Relaxed structures: Ir5ZnAl4

In Ir5ZnAl4, one Al atom in 16 (8-fold site) was replaced by Si, Ga or Ge. All runs used one cell of 40 atoms, in which the atoms and the lattice relaxed.

Si substituting for Al (8-fold site) in Ir5ZnAl4 (P4/mmm), 1 in 16, relaxed in r2SCAN:
{"group": "I4mm", "cell": {"a": 5.982, "c": 29.941}, "sites": [["Al", "2a", 0, 0, 0.0983], ["Al", "2a", 0, 0, 0.1984], ["Al", "2a", 0, 0, 0.403], ["Al", "2a", 0, 0, 0.5982], ["Al", "2a", 0, 0, 0.6999], ["Al", "2a", 0, 0, 0.8004], ["Al", "2a", 0, 0, 0.9015], ["Al", "4b", 0, 0.5, 0.0983], ["Al", "4b", 0, 0.5, 0.1993], ["Al", "4b", 0, 0.5, 0.3003], ["Al", "4b", 0, 0.5, 0.4019], ["Ir", "8c", 0.2463, 0.2463, 0.3486], ["Ir", "8c", 0.2465, 0.2465, 0.2507], ["Ir", "8c", 0.2493, 0.2493, 0.948], ["Ir", "8c", 0.2495, 0.2495, 0.6509], ["Ir", "8c", 0.25, 0.25, 0.0518], ["Si", "2a", 0, 0, 0.3008], ["Zn", "2a", 0, 0, 0.0002], ["Zn", "2a", 0, 0, 0.5], ["Zn", "4b", 0, 0.5, 0]]}

Si substituting for Al (8-fold site) in Ir5ZnAl4 (P4/mmm), 1 in 16, relaxed in PBEsol:
{"group": "I4mm", "cell": {"a": 5.973, "c": 29.875}, "sites": [["Al", "2a", 0, 0, 0.0982], ["Al", "2a", 0, 0, 0.1983], ["Al", "2a", 0, 0, 0.403], ["Al", "2a", 0, 0, 0.5981], ["Al", "2a", 0, 0, 0.6999], ["Al", "2a", 0, 0, 0.8004], ["Al", "2a", 0, 0, 0.9015], ["Al", "4b", 0, 0.5, 0.0982], ["Al", "4b", 0, 0.5, 0.1994], ["Al", "4b", 0, 0.5, 0.3003], ["Al", "4b", 0, 0.5, 0.4019], ["Ir", "8c", 0.2463, 0.2463, 0.3487], ["Ir", "8c", 0.2465, 0.2465, 0.2507], ["Ir", "8c", 0.2493, 0.2493, 0.9482], ["Ir", "8c", 0.2494, 0.2494, 0.6508], ["Ir", "8c", 0.25, 0.25, 0.0515], ["Si", "2a", 0, 0, 0.3007], ["Zn", "2a", 0, 0, 0.0002], ["Zn", "2a", 0, 0, 0.5], ["Zn", "4b", 0, 0.5, 0]]}

Ga substituting for Al (8-fold site) in Ir5ZnAl4 (P4/mmm), 1 in 16, relaxed in r2SCAN:
{"group": "I4mm", "cell": {"a": 5.986, "c": 29.992}, "sites": [["Al", "2a", 0, 0, 0.0984], ["Al", "2a", 0, 0, 0.1992], ["Al", "2a", 0, 0, 0.4021], ["Al", "2a", 0, 0, 0.5984], ["Al", "2a", 0, 0, 0.6996], ["Al", "2a", 0, 0, 0.8004], ["Al", "2a", 0, 0, 0.9015], ["Al", "4b", 0, 0.5, 0.0984], ["Al", "4b", 0, 0.5, 0.1994], ["Al", "4b", 0, 0.5, 0.3004], ["Al", "4b", 0, 0.5, 0.4017], ["Ga", "2a", 0, 0, 0.3004], ["Ir", "8c", 0.2495, 0.2495, 0.8495], ["Ir", "8c", 0.2496, 0.2496, 0.7498], ["Ir", "8c", 0.2498, 0.2498, 0.9484], ["Ir", "8c", 0.2499, 0.2499, 0.6505], ["Ir", "8c", 0.25, 0.25, 0.5517], ["Zn", "2a", 0, 0, 0.0001], ["Zn", "2a", 0, 0, 0.5], ["Zn", "4b", 0, 0.5, 0.0001]]}

Ga substituting for Al (8-fold site) in Ir5ZnAl4 (P4/mmm), 1 in 16, relaxed in PBEsol:
{"group": "I4mm", "cell": {"a": 5.976, "c": 29.93}, "sites": [["Al", "2a", 0, 0, 0.0983], ["Al", "2a", 0, 0, 0.1992], ["Al", "2a", 0, 0, 0.4021], ["Al", "2a", 0, 0, 0.5983], ["Al", "2a", 0, 0, 0.6996], ["Al", "2a", 0, 0, 0.8004], ["Al", "2a", 0, 0, 0.9016], ["Al", "4b", 0, 0.5, 0.0983], ["Al", "4b", 0, 0.5, 0.1994], ["Al", "4b", 0, 0.5, 0.3004], ["Al", "4b", 0, 0.5, 0.4018], ["Ga", "2a", 0, 0, 0.3004], ["Ir", "8c", 0.2496, 0.2496, 0.8496], ["Ir", "8c", 0.2497, 0.2497, 0.7498], ["Ir", "8c", 0.2498, 0.2498, 0.9487], ["Ir", "8c", 0.2499, 0.2499, 0.6504], ["Ir", "8c", 0.25, 0.25, 0.5514], ["Zn", "2a", 0, 0, 0.0001], ["Zn", "2a", 0, 0, 0.5], ["Zn", "4b", 0, 0.5, 0.0001]]}

Ge substituting for Al (8-fold site) in Ir5ZnAl4 (P4/mmm), 1 in 16, relaxed in r2SCAN:
{"group": "I4mm", "cell": {"a": 5.992, "c": 29.978}, "sites": [["Al", "2a", 0, 0, 0.0981], ["Al", "2a", 0, 0, 0.198], ["Al", "2a", 0, 0, 0.4034], ["Al", "2a", 0, 0, 0.598], ["Al", "2a", 0, 0, 0.6994], ["Al", "2a", 0, 0, 0.8004], ["Al", "2a", 0, 0, 0.9019], ["Al", "4b", 0, 0.5, 0.0981], ["Al", "4b", 0, 0.5, 0.199], ["Al", "4b", 0, 0.5, 0.3004], ["Al", "4b", 0, 0.5, 0.4023], ["Ge", "2a", 0, 0, 0.3007], ["Ir", "8c", 0.2489, 0.2489, 0.2501], ["Ir", "8c", 0.249, 0.249, 0.3492], ["Ir", "8c", 0.2494, 0.2494, 0.9483], ["Ir", "8c", 0.2495, 0.2495, 0.6506], ["Ir", "8c", 0.25, 0.25, 0.0517], ["Zn", "2a", 0, 0, 0.0003], ["Zn", "2a", 0, 0, 0.5002], ["Zn", "4b", 0, 0.5, 0.0002]]}

Ge substituting for Al (8-fold site) in Ir5ZnAl4 (P4/mmm), 1 in 16, relaxed in PBEsol:
{"group": "I4mm", "cell": {"a": 5.984, "c": 29.911}, "sites": [["Al", "2a", 0, 0, 0.0981], ["Al", "2a", 0, 0, 0.1981], ["Al", "2a", 0, 0, 0.4034], ["Al", "2a", 0, 0, 0.598], ["Al", "2a", 0, 0, 0.6994], ["Al", "2a", 0, 0, 0.8004], ["Al", "2a", 0, 0, 0.902], ["Al", "4b", 0, 0.5, 0.098], ["Al", "4b", 0, 0.5, 0.199], ["Al", "4b", 0, 0.5, 0.3004], ["Al", "4b", 0, 0.5, 0.4023], ["Ge", "2a", 0, 0, 0.3006], ["Ir", "8c", 0.2489, 0.2489, 0.2501], ["Ir", "8c", 0.249, 0.249, 0.3493], ["Ir", "8c", 0.2494, 0.2494, 0.9486], ["Ir", "8c", 0.2495, 0.2495, 0.6505], ["Ir", "8c", 0.25, 0.25, 0.5515], ["Zn", "2a", 0, 0, 0.0003], ["Zn", "2a", 0, 0, 0.5001], ["Zn", "4b", 0, 0.5, 0.0002]]}
